Computed properties of TiNbSi4 (P21/m)

The starting structure is that of TiSi2 (Cmcm), with 1/2 of the Ti replaced by Nb in one ordered arrangement.

PBEsol: plane-wave DFT (GPAW), gave the structure
SevenNet-0: machine-learned potential, relaxed for itself
r2SCAN+rVV10: meta-GGA DFT (VASP), at the PBEsol geometry

Computing times, on virtual CPUs of a shared server
Method | k-points | One run
PBEsol (GPAW) | 5×9×5 | 2.9 min on 6 CPUs
r2SCAN+rVV10 (VASP) | 5×9×5 | not given
SevenNet-0 | n/a | under 1 s on 1 CPU
One run is the wall time to compute the 12-atom cell from scratch, at fixed geometry with those k-points, plus any analysis of its bands, orbitals and charges, which differs between methods.

The density of states is a broadened average over interpolated bands, and can be 20% or more from the value at the Fermi level itself.

The crystal is monoclinic (P21/m). Its primitive cell in POSCAR format:
TiNbSi4
1.0
7.0336 0 0.008
0 3.5754 0
-1.7883 0 6.8419
Si Ti Nb
8 2 2
Direct
0.879 0.75 0.2248
0.1164 0.25 0.2841
0.5044 0.75 0.3786
0.5026 0.25 0.1284
0.8836 0.75 0.7159
0.121 0.25 0.7752
0.4974 0.75 0.8716
0.4956 0.25 0.6214
0.7924 0.25 0.4496
0.2076 0.75 0.5504
0.2117 0.75 0.0541
0.7883 0.25 0.9459

Property | Method and value
Formation energy (eV/atom) | PBEsol gives −0.579, SevenNet-0 gives −0.566
Volume per atom (Å³) | PBEsol gives 14.34, SevenNet-0 gives 14.76
Bulk modulus (GPa) | SevenNet-0 gives 147
Density of states within 0.4 eV of E_F (states/eV per atom) | PBEsol gives 0.40, r2SCAN+rVV10 gives 0.36

It has no band gap in PBEsol, and the states at the Fermi level are mainly Ti d and Nb d.

At 0 K, SevenNet-0 finds no imaginary vibration in a supercell of 24 atoms.